Relaxed structures: ScTi5Co6

In ScTi5Co6, one Ti atom in 10 (site 2 of 3) was replaced by Zr or Hf. All runs used one cell of 24 atoms, in which the atoms and the lattice relaxed.

ScTi5Co6 (C2/m), spin-polarized, relaxed in r2SCAN:
{"group": "C2/m", "cell": {"a": 7.39, "b": 12.782, "c": 4.258, "beta": 125.17}, "sites": [["Co", "4i", 0.238, 0.5, 0.2381], ["Co", "8j", 0.2441, 0.329, 0.7441], ["Sc", "2a", 0, 0, 0], ["Ti", "2d", 0, 0.5, 0.5], ["Ti", "4g", 0, 0.3334, 0], ["Ti", "4h", 0, 0.1675, 0.5]]}

ScTi5Co6 (C2/m), spin-polarized, relaxed in PBEsol:
{"group": "C2/m", "cell": {"a": 7.265, "b": 12.558, "c": 4.186, "beta": 125.17}, "sites": [["Co", "4i", 0.2377, 0.5, 0.2377], ["Co", "8j", 0.2439, 0.3283, 0.7438], ["Sc", "2a", 0, 0, 0], ["Ti", "2d", 0, 0.5, 0.5], ["Ti", "4g", 0, 0.3336, 0], ["Ti", "4h", 0, 0.1679, 0.5]]}

Zr substituting for Ti (site 2 of 3) in ScTi5Co6 (C2/m), 1 in 10, spin-polarized, relaxed in r2SCAN:
24
Lattice="4.2906 6.0738 0 -4.2902 6.0735 0 -2.1453 -3.0369 6.437" pbc="T T T"
Ti 0.024 3.033 0.027
Co 2.146 4.483 0.003
Sc 0 6.074 0.002
Co -2.145 7.664 0.003
Ti -0.024 9.115 0.027
Co -2.146 4.51 0.066
Co 2.146 7.637 0.066
Ti -2.145 3.037 2.15
Ti 2.145 3.037 2.15
Ti -2.176 6.076 2.136
Ti 2.176 6.071 2.136
Co 0.001 1.547 2.192
Co -4.291 4.526 2.192
Co 0.002 4.479 2.155
Co -0.002 7.669 2.155
Co -2.091 1.511 4.232
Co -2.199 4.563 4.232
Co 2.199 4.561 4.226
Co -2.199 7.586 4.226
Ti 0 0 4.294
Ti -0.003 3.004 4.275
Ti -4.287 3.069 4.275
Zr 0 6.074 4.293
Sc 2.145 3.037 6.421

Zr substituting for Ti (site 2 of 3) in ScTi5Co6 (C2/m), 1 in 10, spin-polarized, relaxed in PBEsol:
24
Lattice="4.2154 5.9641 0 -4.2188 5.9665 0 -2.1077 -2.9821 6.3227" pbc="T T T"
Ti 0.024 2.979 0.03
Co 2.109 4.396 0.009
Sc -0.002 5.965 0.002
Co -2.113 7.535 0.009
Ti -0.027 8.952 0.03
Co -2.113 4.432 0.09
Co 2.11 7.499 0.09
Ti -2.109 2.983 2.113
Ti 2.108 2.982 2.105
Co 0.007 4.378 2.122
Ti -2.139 5.966 2.1
Ti 2.136 5.965 2.1
Co -0.011 7.552 2.122
Co 0.003 1.509 2.154
Co -4.222 4.457 2.154
Co -2.039 1.487 4.14
Co -2.18 4.479 4.14
Co 2.178 4.483 4.129
Co -2.181 7.448 4.129
Ti 0 0 4.221
Ti -0.001 2.945 4.195
Ti -4.218 3.022 4.195
Zr -0.002 5.965 4.226
Sc 2.108 2.982 6.3

Hf substituting for Ti (site 2 of 3) in ScTi5Co6 (C2/m), 1 in 10, spin-polarized, relaxed in r2SCAN:
24
Lattice="4.2848 6.068 0 -4.2841 6.0676 0 -2.1424 -3.034 6.4291" pbc="T T T"
Ti 0.018 3.03 0.019
Co 2.142 4.48 0.001
Sc 0 6.068 0.002
Co -2.141 7.656 0.001
Ti -0.017 9.105 0.019
Co -2.142 4.503 0.056
Co 2.142 7.633 0.056
Ti -2.142 3.034 2.145
Ti 2.142 3.034 2.142
Ti -2.165 6.07 2.141
Ti 2.165 6.065 2.141
Co 0 1.548 2.192
Co -4.284 4.519 2.192
Co 0.001 4.482 2.16
Co 0 7.654 2.16
Co -2.098 1.506 4.227
Co -2.186 4.561 4.227
Co 2.187 4.559 4.222
Co -2.186 7.576 4.222
Ti 0 0 4.288
Ti -0.002 3.011 4.271
Ti -4.283 3.056 4.271
Hf 0 6.068 4.288
Sc 2.142 3.034 6.419

Hf substituting for Ti (site 2 of 3) in ScTi5Co6 (C2/m), 1 in 10, spin-polarized, relaxed in PBEsol:
24
Lattice="4.2113 5.9624 0 -4.2137 5.9641 0 -2.1056 -2.9812 6.3174" pbc="T T T"
Ti 0.019 2.978 0.022
Co 2.106 4.396 0.005
Sc -0.001 5.963 0.003
Co -2.109 7.531 0.005
Ti -0.021 8.949 0.022
Co -2.109 4.427 0.076
Co 2.107 7.5 0.076
Ti -2.107 2.982 2.109
Ti 2.106 2.981 2.1
Co 0.005 4.386 2.127
Ti -2.131 5.965 2.104
Ti 2.128 5.962 2.104
Co -0.007 7.541 2.127
Co 0.002 1.514 2.157
Co -4.216 4.45 2.157
Co -2.048 1.483 4.139
Co -2.166 4.481 4.139
Co 2.164 4.482 4.13
Co -2.166 7.444 4.13
Ti 0 0 4.216
Ti -4.213 3.011 4.193
Ti 0 2.953 4.193
Hf -0.001 5.963 4.22
Sc 2.106 2.981 6.302
